Cubic CaCu3Si4O12 from first principles

This crystal was derived from CaCu3Ge4O12 (Im-3) by replacing Ge by Si.

HSE06: hybrid DFT (our DFT code), gave the structure
r2SCAN: meta-GGA DFT (our DFT code), relaxed for itself
MACE-MPA-0: machine-learned potential, relaxed for itself

Computing times, on virtual CPUs of a shared AMD EPYC server
Method | k-points | One run
HSE06 (our DFT code) | 3×3×3 | 47 s on 2 CPUs
r2SCAN (our DFT code) | 4×4×4 | 35 s on 1 CPU
r2SCAN+rVV10 (our DFT code) | 4×4×4 | 38 s on 1 CPU
B3LYP (our DFT code) | 3×3×3 | 50 s on 2 CPUs
MACE-MPA-0 | n/a | under 1 s on 1 CPU
PBEsol+DMFT (w2dynamics) | 6×6×6 | not given
One run is the wall time to compute the 20-atom cell from scratch, at fixed geometry with those k-points, plus any analysis of its bands, orbitals and charges, which differs between methods. Semilocal runs correct the energies, forces and stresses of HSE06 (our DFT code) and B3LYP (our DFT code) for a coarse k-mesh, and a single run's time leaves them out. DMFT's k-points and times are for primitive cells, which can have fewer atoms, and one run covers its bands and all the iterations of its loop.

The HSE06 k-mesh is coarse, which can put its gap about 0.05 eV off. Bulk CaCu3Si4O12 was computed with parallel spins. At its relaxed geometry under PBEsol, one antiparallel start ends within 15 meV per magnetic atom, so the true order is left open.

The crystal is cubic, Im-3 (No. 204), with a = 6.928 Å. Its sites are O 24g (0, 0.295, 0.195); Ca 2a (0, 0, 0); Cu 6b (0, 0, 1/2); Si 8c (1/4, 1/4, 1/4). Si has 6 O at 1.80 Å; Cu has 4 O at 1.96 Å.

At 0 K, PBEsol in our DFT code finds no imaginary vibration at the zone centre.

Property | Method and value
Band gap (eV) | HSE06 gives 4.18, r2SCAN gives 1.72
Formation energy (eV/atom) | HSE06 gives −2.135, r2SCAN gives −2.233, MACE-MPA-0 gives −2.094
Spin moment per atom (μB) | HSE06 gives 0.15, r2SCAN gives 0.15
Volume per atom (Å³) | HSE06 gives 8.31, r2SCAN gives 8.35, MACE-MPA-0 gives 8.74
Bulk modulus (GPa) | HSE06 gives 279, r2SCAN gives 277, MACE-MPA-0 gives 247

GAM typically makes a semiconductor's gap 0.7 eV too narrow. GAM in the program VASP disagrees on the band gap, giving 0.62 eV. LDA in the program VASP disagrees on the band gap, giving 0.66 eV. Dynamical mean-field theory (PBEsol+DMFT in w2dynamics; U = 9.4 eV and J = 0.98 eV on Cu d; a static U of 8 eV on O p) describes the paramagnet at 600 K. Such results depend on U and J. The paramagnet is an insulator, but the Monte Carlo doesn't settle the size of its gap. It has unscreened d moments of up to 0.9 μB.